Relaxed structures: Al4SiC4

A uniaxial stress strained Al4SiC4 along [0001]. Positive strain is tensile. The atoms and the rest of the lattice relaxed, so that the only stress is the imposed one.

Al4SiC4 (P63mc), relaxed in HSE06 (VASP):
{"group": "P6_3mc", "cell": {"a": 3.269, "c": 21.674}, "sites": [["Al", "2a", 0, 0, 0.4973], ["Al", "2b", "1/3", "2/3", 0.0824], ["Al", "2b", "1/3", "2/3", 0.3008], ["Al", "2b", "1/3", "2/3", 0.8929], ["C", "2a", 0, 0, 0.0976], ["C", "2a", 0, 0, 0.3462], ["C", "2b", "1/3", "2/3", 0.2106], ["C", "2b", "1/3", "2/3", 0.9809], ["Si", "2a", 0, 0, 0.1833]]}

Al4SiC4 (P63mc), relaxed in PBEsol (ABINIT):
{"group": "P6_3mc", "cell": {"a": 3.281, "c": 21.736}, "sites": [["Al", "2a", 0, 0, 0.4974], ["Al", "2b", "1/3", "2/3", 0.0825], ["Al", "2b", "1/3", "2/3", 0.3007], ["Al", "2b", "1/3", "2/3", 0.8929], ["C", "2a", 0, 0, 0.0976], ["C", "2a", 0, 0, 0.3461], ["C", "2b", "1/3", "2/3", 0.2102], ["C", "2b", "1/3", "2/3", 0.9811], ["Si", "2a", 0, 0, 0.1834]]}

Al4SiC4 (P63mc), -2% uniaxial strain along [0001], relaxed in HSE06 (VASP):
{"group": "P6_3mc", "cell": {"a": 3.277, "c": 21.241}, "sites": [["Al", "2a", 0, 0, 0.4974], ["Al", "2b", "1/3", "2/3", 0.0826], ["Al", "2b", "1/3", "2/3", 0.301], ["Al", "2b", "1/3", "2/3", 0.8928], ["C", "2a", 0, 0, 0.0971], ["C", "2a", 0, 0, 0.3461], ["C", "2b", "1/3", "2/3", 0.2102], ["C", "2b", "1/3", "2/3", 0.9813], ["Si", "2a", 0, 0, 0.1835]]}

Al4SiC4 (P63mc), -2% uniaxial strain along [0001], relaxed in PBEsol (ABINIT):
{"group": "P6_3mc", "cell": {"a": 3.288, "c": 21.301}, "sites": [["Al", "2a", 0, 0, 0.4974], ["Al", "2b", "1/3", "2/3", 0.0828], ["Al", "2b", "1/3", "2/3", 0.3009], ["Al", "2b", "1/3", "2/3", 0.8928], ["C", "2a", 0, 0, 0.0972], ["C", "2a", 0, 0, 0.346], ["C", "2b", "1/3", "2/3", 0.2098], ["C", "2b", "1/3", "2/3", 0.9816], ["Si", "2a", 0, 0, 0.1836]]}

Al4SiC4 (P63mc), -2% uniaxial strain along [0001], relaxed in r2SCAN (VASP):
{"group": "P6_3mc", "cell": {"a": 3.281, "c": 21.236}, "sites": [["Al", "2a", 0, 0, 0.4975], ["Al", "2b", "1/3", "2/3", 0.0825], ["Al", "2b", "1/3", "2/3", 0.3011], ["Al", "2b", "1/3", "2/3", 0.8929], ["C", "2a", 0, 0, 0.0969], ["C", "2a", 0, 0, 0.3462], ["C", "2b", "1/3", "2/3", 0.2102], ["C", "2b", "1/3", "2/3", 0.9815], ["Si", "2a", 0, 0, 0.1833]]}

Al4SiC4 (P63mc), -1% uniaxial strain along [0001], relaxed in HSE06 (VASP):
{"group": "P6_3mc", "cell": {"a": 3.273, "c": 21.457}, "sites": [["Al", "2a", 0, 0, 0.4974], ["Al", "2b", "1/3", "2/3", 0.0825], ["Al", "2b", "1/3", "2/3", 0.3009], ["Al", "2b", "1/3", "2/3", 0.8929], ["C", "2a", 0, 0, 0.0973], ["C", "2a", 0, 0, 0.3461], ["C", "2b", "1/3", "2/3", 0.2104], ["C", "2b", "1/3", "2/3", 0.9811], ["Si", "2a", 0, 0, 0.1834]]}

Al4SiC4 (P63mc), -1% uniaxial strain along [0001], relaxed in PBEsol (ABINIT):
{"group": "P6_3mc", "cell": {"a": 3.284, "c": 21.518}, "sites": [["Al", "2a", 0, 0, 0.4974], ["Al", "2b", "1/3", "2/3", 0.0826], ["Al", "2b", "1/3", "2/3", 0.3008], ["Al", "2b", "1/3", "2/3", 0.8929], ["C", "2a", 0, 0, 0.0974], ["C", "2a", 0, 0, 0.3461], ["C", "2b", "1/3", "2/3", 0.21], ["C", "2b", "1/3", "2/3", 0.9814], ["Si", "2a", 0, 0, 0.1834]]}

Al4SiC4 (P63mc), -1% uniaxial strain along [0001], relaxed in r2SCAN (VASP):
{"group": "P6_3mc", "cell": {"a": 3.277, "c": 21.453}, "sites": [["Al", "2a", 0, 0, 0.4975], ["Al", "2b", "1/3", "2/3", 0.0823], ["Al", "2b", "1/3", "2/3", 0.3011], ["Al", "2b", "1/3", "2/3", 0.8929], ["C", "2a", 0, 0, 0.0971], ["C", "2a", 0, 0, 0.3462], ["C", "2b", "1/3", "2/3", 0.2104], ["C", "2b", "1/3", "2/3", 0.9813], ["Si", "2a", 0, 0, 0.1832]]}

Al4SiC4 (P63mc), +1% uniaxial strain along [0001], relaxed in HSE06 (VASP):
{"group": "P6_3mc", "cell": {"a": 3.266, "c": 21.891}, "sites": [["Al", "2a", 0, 0, 0.4972], ["Al", "2b", "1/3", "2/3", 0.0825], ["Al", "2b", "1/3", "2/3", 0.3008], ["Al", "2b", "1/3", "2/3", 0.8929], ["C", "2a", 0, 0, 0.0979], ["C", "2a", 0, 0, 0.3462], ["C", "2b", "1/3", "2/3", 0.2107], ["C", "2b", "1/3", "2/3", 0.9806], ["Si", "2a", 0, 0, 0.1833]]}

Al4SiC4 (P63mc), +1% uniaxial strain along [0001], relaxed in PBEsol (ABINIT):
{"group": "P6_3mc", "cell": {"a": 3.277, "c": 21.953}, "sites": [["Al", "2a", 0, 0, 0.4973], ["Al", "2b", "1/3", "2/3", 0.0824], ["Al", "2b", "1/3", "2/3", 0.3007], ["Al", "2b", "1/3", "2/3", 0.8929], ["C", "2a", 0, 0, 0.0979], ["C", "2a", 0, 0, 0.3461], ["C", "2b", "1/3", "2/3", 0.2104], ["C", "2b", "1/3", "2/3", 0.9809], ["Si", "2a", 0, 0, 0.1833]]}

Al4SiC4 (P63mc), +1% uniaxial strain along [0001], relaxed in r2SCAN (VASP):
{"group": "P6_3mc", "cell": {"a": 3.271, "c": 21.886}, "sites": [["Al", "2a", 0, 0, 0.4974], ["Al", "2b", "1/3", "2/3", 0.0822], ["Al", "2b", "1/3", "2/3", 0.3009], ["Al", "2b", "1/3", "2/3", 0.893], ["C", "2a", 0, 0, 0.0976], ["C", "2a", 0, 0, 0.3463], ["C", "2b", "1/3", "2/3", 0.2108], ["C", "2b", "1/3", "2/3", 0.9807], ["Si", "2a", 0, 0, 0.1832]]}

Al4SiC4 (P63mc), +2% uniaxial strain along [0001], relaxed in HSE06 (VASP):
{"group": "P6_3mc", "cell": {"a": 3.262, "c": 22.108}, "sites": [["Al", "2a", 0, 0, 0.497], ["Al", "2b", "1/3", "2/3", 0.0826], ["Al", "2b", "1/3", "2/3", 0.3007], ["Al", "2b", "1/3", "2/3", 0.8928], ["C", "2a", 0, 0, 0.0982], ["C", "2a", 0, 0, 0.3461], ["C", "2b", "1/3", "2/3", 0.2109], ["C", "2b", "1/3", "2/3", 0.9802], ["Si", "2a", 0, 0, 0.1834]]}

Al4SiC4 (P63mc), +2% uniaxial strain along [0001], relaxed in PBEsol (ABINIT):
{"group": "P6_3mc", "cell": {"a": 3.274, "c": 22.17}, "sites": [["Al", "2a", 0, 0, 0.4972], ["Al", "2b", "1/3", "2/3", 0.0825], ["Al", "2b", "1/3", "2/3", 0.3006], ["Al", "2b", "1/3", "2/3", 0.8928], ["C", "2a", 0, 0, 0.0983], ["C", "2a", 0, 0, 0.3461], ["C", "2b", "1/3", "2/3", 0.2107], ["C", "2b", "1/3", "2/3", 0.9805], ["Si", "2a", 0, 0, 0.1833]]}

Al4SiC4 (P63mc), +2% uniaxial strain along [0001], relaxed in r2SCAN (VASP):
{"group": "P6_3mc", "cell": {"a": 3.267, "c": 22.103}, "sites": [["Al", "2a", 0, 0, 0.4972], ["Al", "2b", "1/3", "2/3", 0.0823], ["Al", "2b", "1/3", "2/3", 0.3009], ["Al", "2b", "1/3", "2/3", 0.8929], ["C", "2a", 0, 0, 0.0979], ["C", "2a", 0, 0, 0.3463], ["C", "2b", "1/3", "2/3", 0.211], ["C", "2b", "1/3", "2/3", 0.9804], ["Si", "2a", 0, 0, 0.1832]]}

Al4SiC4 (P63mc), +2% uniaxial strain along [0001], other dimensions held, relaxed in HSE06 (VASP):
{"group": "P6_3mc", "cell": {"a": 3.269, "c": 22.108}, "sites": [["Al", "2a", 0, 0, 0.497], ["Al", "2b", "1/3", "2/3", 0.0826], ["Al", "2b", "1/3", "2/3", 0.3007], ["Al", "2b", "1/3", "2/3", 0.8928], ["C", "2a", 0, 0, 0.0982], ["C", "2a", 0, 0, 0.3461], ["C", "2b", "1/3", "2/3", 0.2109], ["C", "2b", "1/3", "2/3", 0.9803], ["Si", "2a", 0, 0, 0.1833]]}

Al4SiC4 (P63mc), +2% uniaxial strain along [0001], other dimensions held, relaxed in PBEsol (ABINIT):
{"group": "P6_3mc", "cell": {"a": 3.281, "c": 22.17}, "sites": [["Al", "2a", 0, 0, 0.4972], ["Al", "2b", "1/3", "2/3", 0.0825], ["Al", "2b", "1/3", "2/3", 0.3006], ["Al", "2b", "1/3", "2/3", 0.8928], ["C", "2a", 0, 0, 0.0982], ["C", "2a", 0, 0, 0.3461], ["C", "2b", "1/3", "2/3", 0.2106], ["C", "2b", "1/3", "2/3", 0.9806], ["Si", "2a", 0, 0, 0.1833]]}

Al4SiC4 (P63mc), +2% uniaxial strain along [0001], other dimensions held, relaxed in r2SCAN (VASP):
{"group": "P6_3mc", "cell": {"a": 3.274, "c": 22.103}, "sites": [["Al", "2a", 0, 0, 0.4972], ["Al", "2b", "1/3", "2/3", 0.0822], ["Al", "2b", "1/3", "2/3", 0.3009], ["Al", "2b", "1/3", "2/3", 0.8929], ["C", "2a", 0, 0, 0.0979], ["C", "2a", 0, 0, 0.3463], ["C", "2b", "1/3", "2/3", 0.211], ["C", "2b", "1/3", "2/3", 0.9805], ["Si", "2a", 0, 0, 0.1832]]}
